Computed properties of Zr4Cu3AuAlGa3 (R3m)

This crystal was derived from ZrAuGa (F-43m) by replacing 25% of the Ga by Al in an ordered pattern, then replacing 75% of the Au by Cu in an ordered pattern.

Method
r2SCAN: meta-GGA DFT (our DFT code), gave the structure
PBEsol: plane-wave DFT (our DFT code), relaxed for itself
MACE-MPA-0: machine-learned potential, relaxed for itself

Computing times, on virtual CPUs of a shared Intel Xeon server
Method | k-points | One run
r2SCAN (our DFT code) | 5×5×5 | 2.3 min on 1 CPU
PBEsol (our DFT code) | 5×5×5 | 71 s on 1 CPU
r2SCAN+SOC (our DFT code) | 5×5×5 | 3.1 min on 2 CPUs
HSE06 (VASP) | 3×3×3 | not given
MACE-MPA-0 | n/a | under 1 s on 1 CPU
One run is the wall time to compute the 12-atom cell from scratch, at fixed geometry with those k-points, plus any analysis of its bands, orbitals and charges, which differs between methods.

The density of states is a broadened average over interpolated bands, and can be 20% or more from the value at the Fermi level itself.

Structure
Trigonal, R3m (No. 160, hexagonal axes), with a = 8.557 Å, c = 10.485 Å
Al 3a (0, 0, 0.5015)
Ga 9b (0.3391, 0.1696, 0.1654)
Zr 3a (0, 0, 0.9919), 9b (0.5058, 0.0116, 0.0032)
Cu 9b (0.0013, 0.5007, 0.2498)
Au 3a (0, 0, 0.2514)

Stability
At 0 K, PBEsol finds no imaginary vibration at the zone centre. Its r2SCAN energy of mixing from Zr4Au4AlGa3 and Zr4Cu4AlGa3 in the P-43m structure is +11 meV/atom.

Properties
Formation energy (eV/atom): r2SCAN gives −0.479, PBEsol gives −0.429, MACE-MPA-0 gives −0.348
Volume per atom (Å³): r2SCAN gives 18.47, PBEsol gives 18.09, MACE-MPA-0 gives 18.93
Bulk modulus (GPa): r2SCAN gives 122, PBEsol gives 124, MACE-MPA-0 gives 99
Density of states within 0.4 eV of E_F (states/eV per atom): r2SCAN gives 0.21, PBEsol gives 0.21
Shear modulus (GPa): r2SCAN gives 62, PBEsol gives 60, MACE-MPA-0 gives 42
Debye temperature from elasticity (K): r2SCAN gives 364, PBEsol gives 356, MACE-MPA-0 gives 302

It has no band gap in r2SCAN.